Crystal record: Ti4CrN3 (P63/mmc)

This crystal was modelled from Ti4AlN3 (P63/mmc) by replacing Al by Cr.

How was it computed?
Structure relaxed by PBEsol in the program VASP. Relaxed separately: the machine-learned potential PET-OMat-S.

Computing times, on virtual CPUs of a shared server
Method | k-points | One run
PBEsol (VASP) | 13×13×2 | 3 min on 16 CPUs
PET-OMat-S | n/a | under 1 s on 1 CPU
One run is the wall time to compute the 16-atom cell from scratch, at fixed geometry with those k-points, plus any analysis of its bands, orbitals and charges, which differs between methods.

The density of states is a broadened average over interpolated bands, and can be 20% or more from the value at the Fermi level itself. Bulk Ti4CrN3 was computed with parallel spins. At its relaxed geometry under PBEsol, one antiparallel start ends within 15 meV per magnetic atom, so the true order is left open.

What does the calculation predict?
Property | Method and value
Formation energy (eV/atom) | PBEsol gives −1.400, PET-OMat-S gives −1.294
Spin moment per atom (μB) | PBEsol gives 0.28
Volume per atom (Å³) | PBEsol gives 10.76, PET-OMat-S gives 11.13
Bulk modulus (GPa) | PET-OMat-S gives 209
Density of states within 0.4 eV of E_F (states/eV per atom) | PBEsol gives 0.59

It has no band gap in PBEsol, and the states at the Fermi level are mainly Ti d and Cr d.

What is known of its stability?
At 0 K, PET-OMat-S finds no imaginary vibration in a supercell of 64 atoms.

Where are the atoms?
The crystal is hexagonal (P63/mmc). Its primitive cell in POSCAR format:
Ti4CrN3
1.0
-1.4701 -2.5463 0
2.9402 0 0
0 0 23.0022
N Cr Ti
6 2 8
Direct
0.6667 0.3333 0.1069
0.3333 0.6667 0.6069
0 0 0.5
0.6667 0.3333 0.3931
0.3333 0.6667 0.8931
0 0 0
0.6667 0.3333 0.75
0.3333 0.6667 0.25
0.3333 0.6667 0.446
0.6667 0.3333 0.554
0 0 0.6581
0 0 0.1581
0 0 0.8419
0.6667 0.3333 0.946
0 0 0.3419
0.3333 0.6667 0.054